Relaxed structures: Ga6N5P

One point defect at a time was put into Ga6N5P: N vacancy (site 1 of 3); Ga vacancy (site 3 of 4); P-on-Ga antisite (site 4 of 4). The perfect cell has 24 atoms. Its lattice was held, and the atoms relaxed.

Ga6N5P (R3), relaxed in r2SCAN:
{"group": "R3", "cell": {"a": 5.707, "c": 16.137}, "sites": [["Ga", "3a", 0, 0, 0.0047], ["Ga", "3a", 0, 0, 0.3442], ["Ga", "3a", 0, 0, 0.6625], ["Ga", "9b", 0.0425, 0.7031, 0.4968], ["N", "3a", 0, 0, 0.5386], ["N", "3a", 0, 0, 0.8789], ["N", "9b", 0.0112, 0.6694, 0.3749], ["P", "3a", 0, 0, 0.2062]]}

A neutral N vacancy (site 1 of 3) in Ga6N5P (R3), 24-atom cell, spin-polarized, relaxed in r2SCAN:
23
Lattice="-5.7073 0 0 2.8536 -4.9427 0 0 3.2951 10.7577" pbc="T T T"
Ga -0.154 -0.034 0.01
Ga -2.999 -1.614 0.132
P -0.095 -3.312 1.895
N -0.068 -0.035 2.028
N -2.918 -1.665 2.096
Ga -1.854 -0.161 2.743
Ga -2.157 -3.339 2.758
Ga 0.96 -1.508 2.756
N -1.914 -3.317 4.716
N 0.959 -1.628 4.711
N -1.845 0 4.694
Ga -2.829 -1.633 5.251
Ga -2.821 1.634 5.335
Ga 0.034 -0.002 5.404
N 0.16 0.004 7.354
N -2.725 1.632 7.356
P -2.713 -1.57 7.51
Ga 0.825 -1.677 8.105
Ga -4.512 1.481 8.095
Ga -1.582 0.272 8.225
N 0.822 -1.747 10.079
N -4.735 1.656 10.069
Ga -0.164 0.031 10.374

A neutral N vacancy (site 1 of 3) in Ga6N5P (R3), 24-atom cell, spin-polarized, relaxed in PBEsol (doubtful):
23
Lattice="-5.7037 0 0 2.8518 -4.9395 0 0 3.293 10.7497" pbc="T T T"
Ga -2.978 -1.661 0.114
P -0.086 -3.307 1.906
N -0.054 -0.026 2.014
N -2.903 -1.666 2.088
Ga 0.975 -1.496 2.747
Ga -1.84 -0.165 2.735
Ga -2.152 -3.334 2.765
N -1.911 -3.313 4.722
N 0.961 -1.625 4.708
N -1.84 0 4.689
Ga 0.034 -3.306 5.324
Ga -2.826 -1.628 5.251
Ga 0.032 -0.002 5.402
N -2.734 1.632 7.346
N 0.141 0.007 7.355
P -2.726 -1.568 7.514
Ga 0.805 -1.673 8.103
Ga -4.516 1.475 8.093
Ga -1.6 0.278 8.223
N 0.809 -1.74 10.071
N -4.734 1.651 10.062
Ga -0.157 0.024 10.382
Ga -0.152 3.276 10.741

A neutral Ga vacancy (site 3 of 4) in Ga6N5P (R3), 24-atom cell, relaxed in r2SCAN:
23
Lattice="-5.7073 0 0 2.8536 -4.9427 0 0 3.2951 10.7577" pbc="T T T"
P 0 -3.295 0.109
Ga 0 0 0.115
Ga -2.854 -1.648 0.22
N 0 0 2.071
N -2.854 -1.648 2.161
Ga -1.772 -3.319 2.808
Ga 0.865 -1.748 2.808
Ga -1.947 0.125 2.808
N -1.899 -3.323 4.799
N 0.925 -1.636 4.799
N -1.88 0.017 4.799
Ga -2.854 -1.648 5.256
Ga 0 0 5.436
Ga -2.854 1.648 5.436
N 0 0 7.435
N -2.854 1.648 7.482
P -2.854 -1.648 7.551
Ga 0.694 -1.634 8.184
Ga -1.762 0.216 8.184
Ga -4.639 1.418 8.184
N 0.747 -1.505 10.185
N -1.677 0.105 10.185
N 0.93 1.4 10.185

A neutral Ga vacancy (site 3 of 4) in Ga6N5P (R3), 24-atom cell, relaxed in PBEsol:
23
Lattice="-5.7037 0 0 2.8518 -4.9395 0 0 3.293 10.7497" pbc="T T T"
P 0 -3.293 0.129
Ga 0 0 0.102
Ga -2.852 -1.647 0.22
N 0 0 2.063
N -2.852 -1.647 2.162
Ga -1.772 -3.319 2.798
Ga 0.863 -1.746 2.798
Ga -1.944 0.125 2.798
N -1.896 -3.322 4.791
N 0.923 -1.637 4.791
N -1.879 0.019 4.791
Ga -2.852 -1.647 5.246
Ga 0 0 5.43
Ga -2.852 1.647 5.433
N 0 0 7.428
P -2.852 -1.647 7.545
N -2.852 1.647 7.475
Ga 0.691 -1.633 8.183
Ga -1.76 0.218 8.183
Ga -4.635 1.415 8.183
N 0.751 -1.503 10.185
N -1.677 0.101 10.185
N 0.926 1.402 10.185

A neutral P-on-Ga antisite (site 4 of 4) in Ga6N5P (R3), 24-atom cell, relaxed in r2SCAN:
24
Lattice="-5.7073 0 0 2.8536 -4.9427 0 0 3.2951 10.7577" pbc="T T T"
Ga -2.817 -1.628 0.067
N -0.066 -0.043 1.928
N -2.916 -1.591 2.042
P -0.098 -3.287 2.09
Ga -2.28 -3.316 2.692
Ga 0.983 -1.458 2.766
Ga -1.823 -0.142 2.77
N -2.612 -3.336 4.494
N 0.831 -1.646 4.805
N -1.967 0.065 4.816
Ga -2.954 -1.657 5.21
Ga -0.07 0.023 5.45
P -2.795 1.625 5.383
N -2.628 1.635 7.25
P -2.685 -1.654 7.421
N 0.138 -0.008 7.44
Ga 0.893 -1.664 8.115
Ga -4.476 1.45 8.086
Ga -1.659 0.19 8.152
N 0.959 -1.684 10.07
N -1.87 0.058 10.095
N -4.636 1.616 10.054
Ga 0.056 0 10.613
Ga -2.817 -1.67 10.678

A neutral P-on-Ga antisite (site 4 of 4) in Ga6N5P (R3), 24-atom cell, relaxed in PBEsol:
24
Lattice="-5.7037 0 0 2.8518 -4.9395 0 0 3.293 10.7497" pbc="T T T"
Ga -2.817 -1.628 0.072
N -0.063 -0.044 1.922
N -2.911 -1.595 2.045
P -0.098 -3.288 2.098
Ga -2.283 -3.319 2.696
Ga 0.988 -1.452 2.765
Ga -1.815 -0.15 2.77
N -2.575 -3.336 4.514
N 0.842 -1.644 4.797
N -1.951 0.058 4.803
Ga -2.943 -1.649 5.212
P -2.795 1.634 5.341
Ga -0.068 0.015 5.456
N -2.644 1.637 7.221
P -2.694 -1.65 7.427
N 0.128 -0.008 7.437
Ga 0.874 -1.669 8.109
Ga -1.669 0.204 8.144
Ga -4.475 1.447 8.078
N -4.635 1.616 10.047
N 0.954 -1.684 10.066
N -1.872 0.06 10.091
Ga 0.053 0 10.609
Ga -2.816 -1.668 10.661
